Relaxed structures: Ga4AlPAs4

In Ga4AlPAs4, every P atom was replaced by N or Sb. Each began in the structure of Ga4AlPAs4, and the atoms and the lattice relaxed within its symmetry.

Ga4AlPAs4 (I-4m2), relaxed in r2SCAN+D3(BJ) (VASP):
{"group": "I-4m2", "cell": {"a": 3.963, "c": 27.969}, "sites": [["Al", "2a", 0, 0, 0], ["As", "4f", 0, 0.5, 0.1522], ["As", "4f", 0, 0.5, 0.5506], ["Ga", "4e", 0, 0, 0.2028], ["Ga", "4e", 0, 0, 0.3985], ["P", "2d", 0, 0.5, 0.75]]}

Ga4AlNAs4 (I-4m2), relaxed in r2SCAN+D3(BJ) (VASP):
{"group": "I-4m2", "cell": {"a": 3.847, "c": 26.79}, "sites": [["Al", "2a", 0, 0, 0], ["As", "4f", 0, 0.5, 0.1624], ["As", "4f", 0, 0.5, 0.5544], ["Ga", "4e", 0, 0, 0.2161], ["Ga", "4e", 0, 0, 0.3912], ["N", "2d", 0, 0.5, 0.75]]}

Ga4AlNAs4 (I-4m2), relaxed in PBE+D3 (SIESTA):
{"group": "I-4m2", "cell": {"a": 3.907, "c": 27.312}, "sites": [["Al", "2a", 0, 0, 0], ["As", "4f", 0, 0.5, 0.1618], ["As", "4f", 0, 0.5, 0.5537], ["Ga", "4e", 0, 0, 0.2157], ["Ga", "4e", 0, 0, 0.3918], ["N", "2d", 0, 0.5, 0.75]]}

Ga4AlSbAs4 (I-4m2), relaxed in r2SCAN+D3(BJ) (VASP):
{"group": "I-4m2", "cell": {"a": 4.064, "c": 28.606}, "sites": [["Al", "2a", 0, 0, 0], ["As", "4f", 0, 0.5, 0.1455], ["As", "4f", 0, 0.5, 0.5482], ["Ga", "4e", 0, 0, 0.194], ["Ga", "4e", 0, 0, 0.4031], ["Sb", "2d", 0, 0.5, 0.75]]}

Ga4AlSbAs4 (I-4m2), relaxed in PBE+D3 (SIESTA):
{"group": "I-4m2", "cell": {"a": 4.128, "c": 29.04}, "sites": [["Al", "2a", 0, 0, 0], ["As", "4f", 0, 0.5, 0.1454], ["As", "4f", 0, 0.5, 0.5478], ["Ga", "4e", 0, 0, 0.1942], ["Ga", "4e", 0, 0, 0.4033], ["Sb", "2d", 0, 0.5, 0.75]]}
